Relaxed structures: Ti2CN

The amount of W in Ti2CN was varied, by putting it in place of one Ti atom (next to 6 N) in cells of 32 and 8 atoms. In each cell the atoms and the lattice relaxed.

W substituting for Ti (next to 6 N) in Ti2CN (R-3m), 6.25% W, relaxed in r2SCAN (VASP):
{"group": "R-3m", "cell": {"a": 6.067, "c": 29.756}, "sites": [["C", "6c", 0, 0, 0.1238], ["C", "18h", 0.0002, 0.5001, 0.876], ["N", "6c", 0, 0, 0.3736], ["N", "18h", 0.0038, 0.5019, 0.3743], ["Ti", "3b", 0, 0, 0.5], ["Ti", "6c", 0, 0, 0.2495], ["Ti", "9d", 0, 0.5, 0.5], ["Ti", "9e", 0, 0.5, 0], ["Ti", "18h", 0.0008, 0.5004, 0.7502], ["W", "3a", 0, 0, 0]]}

W substituting for Ti (next to 6 N) in Ti2CN (R-3m), 6.25% W, relaxed in PBEsol (VASP):
{"group": "R-3m", "cell": {"a": 6.019, "c": 29.515}, "sites": [["C", "6c", 0, 0, 0.124], ["C", "18h", 0.0002, 0.5001, 0.8758], ["N", "6c", 0, 0, 0.3738], ["N", "18h", 0.0033, 0.5017, 0.3744], ["Ti", "3b", 0, 0, 0.5], ["Ti", "6c", 0, 0, 0.2497], ["Ti", "9d", 0, 0.5, 0.5], ["Ti", "9e", 0, 0.5, 0], ["Ti", "18h", 0.0003, 0.5001, 0.75], ["W", "3a", 0, 0, 0]]}

W substituting for Ti (next to 6 N) in Ti2CN (R-3m), 25% W, relaxed in r2SCAN (VASP):
8
Lattice="3.0224 0 0 -1.5112 -2.6174 0 0 1.745 -10.0961" pbc="T T T"
C 1.511 0.872 -8.813
Ti 0 0 -7.63
N 1.511 -0.872 -6.344
W 1.511 0.872 -5.048
N 0 0 -3.752
Ti 1.511 -0.872 -2.466
C 0 -1.745 -1.283
Ti 0 0 0

W substituting for Ti (next to 6 N) in Ti2CN (R-3m), 25% W, relaxed in PBEsol (VASP):
8
Lattice="3.0014 0 0 -1.5007 -2.5993 0 0 1.7329 -10.0095" pbc="T T T"
C 1.501 0.866 -8.742
Ti 0 0 -7.56
N 1.501 -0.866 -6.292
W 1.501 0.866 -5.005
N 0 0 -3.718
Ti 1.501 -0.866 -2.449
C 0 -1.733 -1.267
Ti 0 0 0
